Relaxed structures: Ge4STe3

One point defect at a time was put into Ge4STe3: Ge vacancy (next to 1 S and 5 Te); Ge vacancy (next to 2 S and 2 Te). The perfect cell has 32 atoms. Its lattice was held, and the atoms relaxed.

Ge4STe3 (Pm), relaxed in r2SCAN (VASP):
{"group": "Pm", "cell": {"a": 4.392, "b": 4.088, "c": 12.072, "beta": 97.57}, "sites": [["Ge", "1a", 0.2892, 0, 0.614], ["Ge", "1a", 0.2998, 0, 0.121], ["Ge", "1b", 0.7344, 0.5, 0.3521], ["Ge", "1b", 0.8333, 0.5, 0.8648], ["S", "1b", 0.6438, 0.5, 0.15], ["Te", "1a", 0.1865, 0, 0.3782], ["Te", "1a", 0.2807, 0, 0.8851], ["Te", "1b", 0.7323, 0.5, 0.6349]]}

Ge4STe3 (Pm), relaxed in PBEsol (GPAW):
{"group": "Pm", "cell": {"a": 4.208, "b": 4.061, "c": 11.658, "beta": 92.26}, "sites": [["Ge", "1a", 0.2698, 0, 0.6204], ["Ge", "1a", 0.32, 0, 0.125], ["Ge", "1b", 0.7255, 0.5, 0.35], ["Ge", "1b", 0.7795, 0.5, 0.8705], ["S", "1b", 0.6865, 0.5, 0.1391], ["Te", "1a", 0.2118, 0, 0.3789], ["Te", "1a", 0.2627, 0, 0.8834], ["Te", "1b", 0.7442, 0.5, 0.6325]]}

A neutral Ge vacancy (next to 1 S and 5 Te) in Ge4STe3 (Pm), 32-atom cell, relaxed in r2SCAN (VASP):
31
Lattice="8.7802 0 -0.2827 4.3901 -8.1761 -0.1413 -3.1855 0 -11.87" pbc="T T T"
Te 8.556 -8.157 -10.865
Te 4.336 -8.13 -10.753
Te 4.336 -4.134 -10.753
Ge 6.419 -6.132 -10.575
Te -0.224 -4.107 -10.582
Ge 6.387 -2.165 -10.623
Ge 1.997 -1.923 -10.481
Te 6.43 -6.132 -7.816
Te 6.409 -2.055 -7.841
Te 1.946 -6.132 -7.657
Te 2.019 -2.033 -7.699
Ge 8.333 -8.168 -7.625
Ge 8.333 -4.096 -7.625
Ge 3.812 -8.115 -7.468
Ge 3.812 -4.149 -7.468
Te 8.389 -4.087 -4.822
Te 3.999 -0.001 -4.681
Ge 10.321 -6.132 -4.618
Te 3.987 -4.088 -4.64
Te -0.403 0 -4.499
Ge 5.91 -6.132 -4.371
Ge 5.904 -2.047 -4.362
Ge 1.514 -2.041 -4.221
S 10.351 -6.132 -2.124
S 6.063 -6.132 -1.971
S 6.008 -2.056 -1.968
Ge 11.843 -8.145 -1.756
S 1.617 -2.032 -1.826
Ge 7.553 -8.166 -1.674
Ge 7.553 -4.098 -1.674
Ge 3.063 -4.119 -1.474

A neutral Ge vacancy (next to 1 S and 5 Te) in Ge4STe3 (Pm), 32-atom cell, relaxed in PBEsol (GPAW):
31
Lattice="8.4153 0 0.116 4.2077 -8.1217 0.058 -3.5866 0 -11.6994" pbc="T T T"
Te -0.474 -4.101 -10.265
Te 3.709 -8.07 -10.2
Te 3.709 -4.112 -10.2
Te 7.942 -8.081 -10.149
Ge 5.79 -6.091 -10.11
Ge 5.78 -2.174 -10.074
Ge 1.572 -1.887 -10.132
Te 1.479 -6.091 -7.255
Te 5.702 -6.091 -7.286
Te 1.494 -2.03 -7.331
Te 5.702 -2.031 -7.273
Ge 3.421 -8.103 -7.217
Ge 7.656 -8.108 -7.187
Ge 3.421 -4.08 -7.217
Ge 7.656 -4.075 -7.187
Te -0.658 -0.004 -4.378
Te 3.531 -0.011 -4.361
Te 3.55 -4.057 -4.32
Te 7.738 -4.05 -4.303
Ge 9.756 -6.091 -4.187
Ge 5.578 -6.091 -3.998
Ge 1.345 -2.056 -4.044
Ge 5.552 -2.005 -3.986
S 5.633 -6.091 -1.568
S 1.372 -2.04 -1.593
S 5.58 -2.021 -1.535
Ge 7.154 -8.086 -1.352
S 9.694 -6.091 -1.438
Ge 2.812 -4.109 -1.398
Ge 7.154 -4.096 -1.352
Ge 11.228 -8.073 -1.282

A neutral Ge vacancy (next to 2 S and 2 Te) in Ge4STe3 (Pm), 32-atom cell, relaxed in r2SCAN (VASP):
31
Lattice="8.7802 0 -0.2827 4.3901 -8.1761 -0.1413 -3.1855 0 -11.87" pbc="T T T"
Te 4.43 -4.132 -10.776
Te 4.392 0 -10.748
Ge 6.306 -6.153 -10.6
Te 0.04 -4.044 -10.635
Ge 6.278 -2.029 -10.553
Te 0.033 0 -10.637
Ge 1.916 -2.023 -10.459
Ge 1.888 -6.147 -10.412
Te 6.484 -6.153 -7.848
Te 6.459 -2.062 -7.781
Ge 4.029 0 -7.82
Ge 8.359 -4.126 -7.673
Te 2.094 -2.023 -7.707
Te 2.069 -6.114 -7.64
Ge 3.969 -4.05 -7.532
Ge -0.447 0 -7.22
Te 8.286 -4.017 -4.846
Te 3.896 -4.159 -4.705
Te 3.893 0 -4.709
Ge 5.893 -6.192 -4.401
Te -0.441 0 -4.431
Ge 1.503 -1.984 -4.259
Ge 10.029 -6.083 -4.183
Ge 5.639 -2.093 -4.042
S 6.139 -6.242 -2.05
S 9.725 -5.994 -1.877
S 1.749 -1.934 -1.908
Ge 7.847 -4.519 -1.829
Ge 3.457 -3.657 -1.688
S 5.335 -2.182 -1.736
Ge 3.443 0 -1.709

A neutral Ge vacancy (next to 2 S and 2 Te) in Ge4STe3 (Pm), 32-atom cell, relaxed in PBEsol (GPAW):
31
Lattice="8.4153 0 0.116 4.2077 -8.1217 0.058 -3.5866 0 -11.6994" pbc="T T T"
Te 3.719 0 -10.373
Te -0.486 -4.049 -10.298
Te -0.486 0 -10.298
Te 3.722 -4.073 -10.24
Ge 1.531 -6.118 -10.104
Ge 5.748 -6.114 -10.063
Ge 1.54 -2.008 -10.121
Ge 5.738 -2.004 -10.046
Ge 3.545 0 -7.5
Te 1.501 -6.092 -7.317
Te 5.716 -6.098 -7.285
Te 1.508 -2.023 -7.343
Te 5.709 -2.029 -7.259
Ge 7.734 -4.072 -7.191
Ge 3.527 -4.049 -7.249
Ge -0.692 0 -7.034
Te 3.431 0 -4.455
Te 3.424 -4.113 -4.373
Te 7.632 -4.009 -4.315
Te -0.773 0 -4.239
Ge 1.311 -1.997 -4
Ge 5.519 -6.124 -3.942
Ge 5.37 -2.032 -3.874
Ge 9.578 -6.09 -3.816
S 5.705 -6.144 -1.564
S 1.498 -1.977 -1.622
S 9.293 -6.066 -1.453
Ge 3.257 -3.627 -1.487
S 5.085 -2.056 -1.511
Ge 3.257 0 -1.493
Ge 7.465 -4.495 -1.429
